Computed properties of CoNi2Al4 (R-3m)

The starting structure is a calculated one from the Alexandria database (agm005981777).

We optimised the atoms and lattice with plane-wave r2SCAN in our DFT code, keeping the symmetry. We then ran the hybrid HSE06 (our DFT code) on the result. For comparison we relaxed it with PBEsol (our DFT code).

Computing times, on virtual CPUs of a shared AMD EPYC server
Method | k-points | One run
r2SCAN (our DFT code) | 10×10×10 | 45 s on 1 CPU
r2SCAN (VASP) | 10×10×10 | not given
PBEsol (our DFT code) | 10×10×10 | 39 s on 1 CPU
SCAN+rVV10 (VASP) | 10×10×10 | not given
r2SCAN+rVV10 (our DFT code) | 10×10×10 | 47 s on 1 CPU
HSE06 (our DFT code) | 10×10×10 | 64 s on 8 CPUs
HISS (our DFT code) | 10×10×10 | 74 s on 8 CPUs
One run is the wall time to compute the 7-atom cell from scratch, at fixed geometry with those k-points, plus any analysis of its bands, orbitals and charges, which differs between methods.

The properties listed below are for a state with no moment on Co or Ni. HSE06 tends to make a metal's bands too wide and its moments too large, so a GGA is often nearer to measurement. The density of states is a broadened average over interpolated bands, and can be 20% or more from the value at the Fermi level itself.

Property | Method and value
Formation energy (eV/atom) | r2SCAN gives −0.613, PBEsol gives −0.624
Volume per atom (Å³) | r2SCAN gives 12.82, PBEsol gives 12.79
Bulk modulus (GPa) | PBEsol gives 153
Density of states at E_F (states/eV per atom) | r2SCAN gives 0.22, HSE06 gives 0.14, PBEsol gives 0.28
Shear modulus (GPa) | PBEsol gives 102
Debye temperature from elasticity (K) | PBEsol gives 620

It has no band gap in r2SCAN. It has none in HSE06 or HISS either. The force field EAM has no result, as it relaxes the crystal to another structure.

At 0 K, PBEsol finds no imaginary vibration at the zone centre.

The crystal is trigonal (R-3m). Its primitive cell in JSON:
{"lattice_angstrom": [[-4.0025, 0.0, 0.0], [2.0013, 3.4663, 0.0], [2.0013, -1.1554, -6.4663]], "species": ["Al", "Al", "Al", "Al", "Co", "Ni", "Ni"], "fractional": [[0.7439, 0.872, 0.6159], [0.2561, 0.128, 0.3841], [0.2433, 0.6217, 0.865], [0.7567, 0.3783, 0.135], [0.0, 0.0, 0.0], [0.4925, 0.7462, 0.2387], [0.5075, 0.2538, 0.7613]]}